Relaxed structures: CaF2

Films of CaF2 with (311) faces were cut to different thicknesses. Each has the bulk's composition, and bare surfaces. The in-plane lattice was held at the bulk's, and all atoms relaxed.

The (311) surface of CaF2 (Fm-3m), 6.5 Å film, relaxed in r2SCAN+rVV10:
12
Lattice="3.8307 0 0 -1.9154 6.3525 0 0 0 18.725" pbc="T T F"
F 0 5.396 6.531
F 0 1.273 7.153
Ca 0 3.45 7.309
Ca 1.915 0.468 8.199
F 1.915 2.919 8.202
F 0 4.596 9.217
F 0 0.024 9.508
F 1.915 1.701 10.523
Ca 1.915 4.152 10.526
Ca 0 1.17 11.416
F 0 3.347 11.572
F 1.915 5.576 12.194

The (311) surface of CaF2 (Fm-3m), 8.2 Å film, relaxed in HSE06:
15
Lattice="3.8661 0 0 -1.9331 6.4113 0 0 0 20.3607" pbc="T T F"
F 0 5.605 6.534
Ca 0 3.57 7.103
F 0 1.359 7.45
F 1.933 3.124 7.971
Ca 1.933 0.534 8.428
F 0 4.662 9.032
F 1.933 6.36 9.862
Ca 1.933 4.08 10.18
F 1.933 1.8 10.499
F 0 3.498 11.329
Ca 0 1.215 11.932
F 1.933 5.036 12.39
F 1.933 0.389 12.911
Ca 0 4.59 13.258
F 0 2.555 13.827

The (311) surface of CaF2 (Fm-3m), 8.2 Å film, relaxed in PBEsol:
15
Lattice="3.8329 0 0 -1.9165 6.3562 0 0 0 20.3607" pbc="T T F"
F 0 5.563 6.561
Ca 0 3.54 7.127
F 0 1.338 7.453
F 1.916 3.081 8.007
Ca 1.916 0.532 8.44
F 0 4.622 9.04
F 1.916 6.311 9.851
Ca 1.916 4.045 10.18
F 1.916 1.778 10.51
F 0 3.468 11.32
Ca 0 1.201 11.92
F 1.916 5.009 12.354
F 1.916 0.395 12.908
Ca 0 4.55 13.233
F 0 2.527 13.8

The (311) surface of CaF2 (Fm-3m), 8.2 Å film, relaxed in r2SCAN:
15
Lattice="3.8461 0 0 -1.923 6.378 0 0 0 20.3607" pbc="T T F"
F 0 5.587 6.55
Ca 0 3.549 7.11
F 0 1.343 7.446
F 1.923 3.088 8.003
Ca 1.923 0.538 8.441
F 0 4.638 9.035
F 1.923 6.335 9.849
Ca 1.923 4.059 10.18
F 1.923 1.782 10.511
F 0 3.48 11.326
Ca 0 1.202 11.919
F 1.923 5.03 12.358
F 1.923 0.396 12.915
Ca 0 4.568 13.251
F 0 2.53 13.81

The (311) surface of CaF2 (Fm-3m), 8.2 Å film, relaxed in r2SCAN+rVV10:
15
Lattice="3.8307 0 0 -1.9154 6.3525 0 0 0 20.3607" pbc="T T F"
F 0 5.569 6.557
Ca 0 3.533 7.113
F 0 1.332 7.445
F 1.915 3.067 8.016
Ca 1.915 0.537 8.448
F 0 4.618 9.036
F 1.915 6.313 9.848
Ca 1.915 4.043 10.18
F 1.915 1.772 10.513
F 0 3.467 11.325
Ca 0 1.195 11.913
F 1.915 5.019 12.345
F 1.915 0.401 12.916
Ca 0 4.552 13.247
F 0 2.516 13.804

The (311) surface of CaF2 (Fm-3m), 9.8 Å film, relaxed in HSE06:
18
Lattice="3.8661 0 0 -1.9331 6.4113 0 0 0 21.9964" pbc="T T F"
F 0 5.528 6.544
Ca 0 3.522 7.184
F 0 1.313 7.304
F 1.933 3.057 8.021
Ca 1.933 0.505 8.305
F 0 4.591 9.151
F 1.933 6.364 9.684
Ca 1.933 4.105 10.347
F 1.933 1.79 10.403
Ca 0 1.141 11.649
F 0 3.456 11.593
F 1.933 5.293 12.313
F 1.933 0.655 12.845
Ca 0 4.741 13.692
F 0 2.189 13.975
F 1.933 3.933 14.693
Ca 1.933 1.723 14.813
F 0 6.129 15.453

The (311) surface of CaF2 (Fm-3m), 9.8 Å film, relaxed in PBEsol:
18
Lattice="3.8329 0 0 -1.9165 6.3562 0 0 0 21.9964" pbc="T T F"
F 0 5.488 6.572
Ca 0 3.495 7.218
F 0 1.295 7.323
F 1.916 3.022 8.07
Ca 1.916 0.502 8.328
F 0 4.563 9.162
F 1.916 6.312 9.691
F 1.916 1.769 10.417
Ca 1.916 4.069 10.353
Ca 0 1.132 11.643
F 0 3.432 11.579
F 1.916 5.244 12.305
F 1.916 0.637 12.835
Ca 0 4.699 13.669
F 0 2.178 13.926
F 1.916 3.905 14.674
Ca 1.916 1.705 14.778
F 0 6.068 15.424

The (311) surface of CaF2 (Fm-3m), 9.8 Å film, relaxed in r2SCAN:
18
Lattice="3.8461 0 0 -1.923 6.378 0 0 0 21.9964" pbc="T T F"
F 0 5.518 6.559
Ca 0 3.51 7.195
F 0 1.305 7.32
F 1.923 3.039 8.065
Ca 1.923 0.509 8.333
F 0 4.583 9.151
F 1.923 6.336 9.69
Ca 1.923 4.083 10.342
F 1.923 1.773 10.419
F 0 3.445 11.578
Ca 0 1.136 11.655
F 1.923 5.261 12.307
F 1.923 0.635 12.845
Ca 0 4.709 13.664
F 0 2.179 13.932
F 1.923 3.913 14.676
Ca 1.923 1.708 14.802
F 0 6.078 15.438

The (311) surface of CaF2 (Fm-3m), 9.8 Å film, relaxed in r2SCAN+rVV10:
18
Lattice="3.8307 0 0 -1.9154 6.3525 0 0 0 21.9964" pbc="T T F"
F 0 5.502 6.567
Ca 0 3.498 7.202
F 0 1.298 7.327
F 1.915 3.025 8.084
Ca 1.915 0.509 8.346
F 0 4.57 9.154
F 1.915 6.312 9.693
Ca 1.915 4.066 10.341
F 1.915 1.763 10.424
F 0 3.434 11.572
Ca 0 1.132 11.655
F 1.915 5.238 12.303
F 1.915 0.628 12.842
Ca 0 4.689 13.651
F 0 2.173 13.912
F 1.915 3.9 14.669
Ca 1.915 1.7 14.795
F 0 6.048 15.43

The (311) surface of CaF2 (Fm-3m), 11.5 Å film, relaxed in HSE06:
21
Lattice="3.8661 0 0 -1.9331 6.4113 0 0 0 23.6322" pbc="T T F"
F 0 5.526 6.525
Ca 0 3.51 7.135
F 0 1.312 7.291
F 1.933 3.039 8.022
Ca 1.933 0.496 8.331
F 0 4.604 9.074
F 1.933 6.387 9.681
Ca 1.933 4.083 10.23
F 1.933 1.756 10.529
F 0 3.467 11.456
Ca 0 1.166 11.816
F 1.933 5.275 12.176
F 1.933 0.575 13.104
Ca 0 4.66 13.402
F 0 2.355 13.951
F 1.933 4.139 14.558
Ca 1.933 1.835 15.301
F 0 5.703 15.61
F 0 1.019 16.341
Ca 1.933 5.232 16.497
F 1.933 3.217 17.107

The (311) surface of CaF2 (Fm-3m), 11.5 Å film, relaxed in PBEsol:
21
Lattice="3.8329 0 0 -1.9165 6.3562 0 0 0 23.6322" pbc="T T F"
F 0 5.492 6.564
Ca 0 3.486 7.174
F 0 1.296 7.323
F 1.916 3.007 8.068
Ca 1.916 0.497 8.364
F 0 4.573 9.095
F 1.916 6.336 9.704
Ca 1.916 4.048 10.244
F 1.916 1.74 10.541
F 0 3.44 11.454
Ca 0 1.156 11.816
F 1.916 5.228 12.178
F 1.916 0.572 13.091
Ca 0 4.619 13.388
F 0 2.332 13.928
F 1.916 4.094 14.537
Ca 1.916 1.814 15.269
F 0 5.66 15.565
F 0 1.016 16.309
Ca 1.916 5.181 16.459
F 1.916 3.176 17.068

The (311) surface of CaF2 (Fm-3m), 11.5 Å film, relaxed in r2SCAN:
21
Lattice="3.8461 0 0 -1.923 6.378 0 0 0 23.6322" pbc="T T F"
F 0 5.526 6.549
Ca 0 3.506 7.149
F 0 1.309 7.321
F 1.923 3.026 8.057
Ca 1.923 0.51 8.366
F 0 4.596 9.083
F 1.923 6.36 9.705
Ca 1.923 4.064 10.236
F 1.923 1.745 10.534
F 0 3.452 11.449
Ca 0 1.16 11.816
F 1.923 5.246 12.183
F 1.923 0.575 13.098
Ca 0 4.633 13.396
F 0 2.337 13.928
F 1.923 4.101 14.549
Ca 1.923 1.809 15.266
F 0 5.672 15.576
F 0 1.01 16.311
Ca 1.923 5.191 16.483
F 1.923 3.171 17.084

The (311) surface of CaF2 (Fm-3m), 11.5 Å film, relaxed in r2SCAN+rVV10:
21
Lattice="3.8307 0 0 -1.9154 6.3525 0 0 0 23.6322" pbc="T T F"
F 0 5.512 6.562
Ca 0 3.494 7.158
F 0 1.301 7.335
F 1.915 3.011 8.074
Ca 1.915 0.512 8.383
F 0 4.581 9.09
F 1.915 6.336 9.716
Ca 1.915 4.048 10.241
F 1.915 1.736 10.538
F 0 3.439 11.448
Ca 0 1.155 11.816
F 1.915 5.224 12.184
F 1.915 0.574 13.094
Ca 0 4.615 13.392
F 0 2.326 13.916
F 1.915 4.081 14.542
Ca 1.915 1.798 15.249
F 0 5.651 15.558
F 0 1.009 16.297
Ca 1.915 5.169 16.474
F 1.915 3.15 17.07
